Relaxed structures: Pd6CuAl2

In Pd6CuAl2, every Cu atom was replaced by Co, Ag or Au. Each began in the structure of Pd6CuAl2, and the atoms and the lattice relaxed within its symmetry.

Pd6CuAl2 (Fmmm), relaxed in PBEsol:
{"group": "Fmmm", "cell": {"a": 4.042, "b": 10.203, "c": 12.108}, "sites": [["Al", "8i", 0, 0, 0.3408], ["Cu", "4a", 0, 0, 0], ["Pd", "8h", 0, 0.1578, 0.5], ["Pd", "16m", 0, 0.1518, 0.169]]}

Pd6CuAl2 (Fmmm), relaxed in r2SCAN+rVV10:
{"group": "Fmmm", "cell": {"a": 4.056, "b": 10.192, "c": 12.144}, "sites": [["Al", "8i", 0, 0, 0.3403], ["Cu", "4a", 0, 0, 0], ["Pd", "8h", 0, 0.1569, 0.5], ["Pd", "16m", 0, 0.1512, 0.1691]]}

Pd6CuAl2 (Fmmm), relaxed in HSE06:
{"group": "Fmmm", "cell": {"a": 4.103, "b": 10.129, "c": 12.283}, "sites": [["Al", "8i", 0, 0, 0.3413], ["Cu", "4a", 0, 0, 0], ["Pd", "8h", 0, 0.1561, 0.5], ["Pd", "16m", 0, 0.1494, 0.1702]]}

Pd6CuAl2 (Fmmm), relaxed in HSE12:
{"group": "Fmmm", "cell": {"a": 4.105, "b": 10.098, "c": 12.288}, "sites": [["Al", "8i", 0, 0, 0.3413], ["Cu", "4a", 0, 0, 0], ["Pd", "8h", 0, 0.1558, 0.5], ["Pd", "16m", 0, 0.149, 0.1704]]}

Pd6CoAl2 (Fmmm), spin-polarized, not the ground state, relaxed in r2SCAN+rVV10:
{"group": "Fmmm", "cell": {"a": 4.033, "b": 10.341, "c": 12.122}, "sites": [["Al", "8i", 0, 0, 0.34], ["Co", "4a", 0, 0, 0], ["Pd", "8h", 0, 0.1573, 0.5], ["Pd", "16m", 0, 0.1518, 0.169]]}

Pd6CoAl2 (Fmmm), spin-polarized, not the ground state, relaxed in HSE06:
{"group": "Fmmm", "cell": {"a": 4.107, "b": 10.228, "c": 12.307}, "sites": [["Al", "8i", 0, 0, 0.3393], ["Co", "4a", 0, 0, 0], ["Pd", "8h", 0, 0.1555, 0.5], ["Pd", "16m", 0, 0.1492, 0.1696]]}

Pd6CoAl2 (Fmmm), spin-polarized, not the ground state, relaxed in HSE12 (doubtful):
{"group": "Fmmm", "cell": {"a": 4.116, "b": 10.189, "c": 12.326}, "sites": [["Al", "8i", 0, 0, 0.3388], ["Co", "4a", 0, 0, 0], ["Pd", "8h", 0, 0.1551, 0.5], ["Pd", "16m", 0, 0.1489, 0.1698]]}

Pd6AgAl2 (Fmmm), relaxed in r2SCAN+rVV10:
{"group": "Fmmm", "cell": {"a": 4.157, "b": 10.195, "c": 12.417}, "sites": [["Ag", "4a", 0, 0, 0], ["Al", "8i", 0, 0, 0.3405], ["Pd", "8h", 0, 0.1639, 0.5], ["Pd", "16m", 0, 0.1525, 0.1738]]}

Pd6AgAl2 (Fmmm), relaxed in HSE06:
{"group": "Fmmm", "cell": {"a": 4.228, "b": 10.043, "c": 12.605}, "sites": [["Ag", "4a", 0, 0, 0], ["Al", "8i", 0, 0, 0.3419], ["Pd", "8h", 0, 0.1629, 0.5], ["Pd", "16m", 0, 0.1502, 0.1751]]}

Pd6AgAl2 (Fmmm), relaxed in HSE12:
{"group": "Fmmm", "cell": {"a": 4.237, "b": 9.987, "c": 12.625}, "sites": [["Ag", "4a", 0, 0, 0], ["Al", "8i", 0, 0, 0.342], ["Pd", "8h", 0, 0.1627, 0.5], ["Pd", "16m", 0, 0.1499, 0.1753]]}

Pd6AuAl2 (Fmmm), relaxed in PBEsol:
{"group": "Fmmm", "cell": {"a": 4.088, "b": 10.5, "c": 12.237}, "sites": [["Al", "8i", 0, 0, 0.3423], ["Au", "4a", 0, 0, 0], ["Pd", "8h", 0, 0.1667, 0.5], ["Pd", "16m", 0, 0.1545, 0.1739]]}

Pd6AuAl2 (Fmmm), relaxed in r2SCAN+rVV10:
{"group": "Fmmm", "cell": {"a": 4.122, "b": 10.42, "c": 12.317}, "sites": [["Al", "8i", 0, 0, 0.342], ["Au", "4a", 0, 0, 0], ["Pd", "8h", 0, 0.1661, 0.5], ["Pd", "16m", 0, 0.1534, 0.1744]]}

Pd6AuAl2 (Fmmm), relaxed in HSE06:
{"group": "Fmmm", "cell": {"a": 4.224, "b": 10.103, "c": 12.597}, "sites": [["Al", "8i", 0, 0, 0.3436], ["Au", "4a", 0, 0, 0], ["Pd", "8h", 0, 0.1649, 0.5], ["Pd", "16m", 0, 0.1503, 0.1759]]}

Pd6AuAl2 (Fmmm), relaxed in HSE12:
{"group": "Fmmm", "cell": {"a": 4.242, "b": 10.008, "c": 12.642}, "sites": [["Al", "8i", 0, 0, 0.3438], ["Au", "4a", 0, 0, 0], ["Pd", "8h", 0, 0.1648, 0.5], ["Pd", "16m", 0, 0.1498, 0.1762]]}

Pd6AgAl2 (Fmmm), held on the lattice of Pd6CuAl2, relaxed in r2SCAN:
{"group": "Fmmm", "cell": {"a": 4.073, "b": 10.226, "c": 12.196}, "sites": [["Ag", "4a", 0, 0, 0], ["Al", "8i", 0, 0, 0.3401], ["Pd", "8h", 0, 0.1641, 0.5], ["Pd", "16m", 0, 0.1533, 0.1732]]}

Pd6AgAl2 (Fmmm), held on the lattice of Pd6CuAl2, relaxed in PBEsol:
{"group": "Fmmm", "cell": {"a": 4.042, "b": 10.203, "c": 12.108}, "sites": [["Ag", "4a", 0, 0, 0], ["Al", "8i", 0, 0, 0.3408], ["Pd", "8h", 0, 0.1649, 0.5], ["Pd", "16m", 0, 0.1543, 0.1729]]}

Pd6AgAl2 (Fmmm), held on the lattice of Pd6CuAl2, relaxed in r2SCAN+rVV10:
{"group": "Fmmm", "cell": {"a": 4.056, "b": 10.191, "c": 12.145}, "sites": [["Ag", "4a", 0, 0, 0], ["Al", "8i", 0, 0, 0.34], ["Pd", "8h", 0, 0.1643, 0.5], ["Pd", "16m", 0, 0.1537, 0.173]]}

Pd6AgAl2 (Fmmm), held on the lattice of Pd6CuAl2, relaxed in HSE06:
{"group": "Fmmm", "cell": {"a": 4.103, "b": 10.129, "c": 12.284}, "sites": [["Ag", "4a", 0, 0, 0], ["Al", "8i", 0, 0, 0.3413], ["Pd", "8h", 0, 0.1635, 0.5], ["Pd", "16m", 0, 0.1517, 0.1741]]}

Pd6AgAl2 (Fmmm), held on the lattice of Pd6CuAl2, relaxed in HSE12:
{"group": "Fmmm", "cell": {"a": 4.105, "b": 10.098, "c": 12.288}, "sites": [["Ag", "4a", 0, 0, 0], ["Al", "8i", 0, 0, 0.3414], ["Pd", "8h", 0, 0.1632, 0.5], ["Pd", "16m", 0, 0.1513, 0.1742]]}
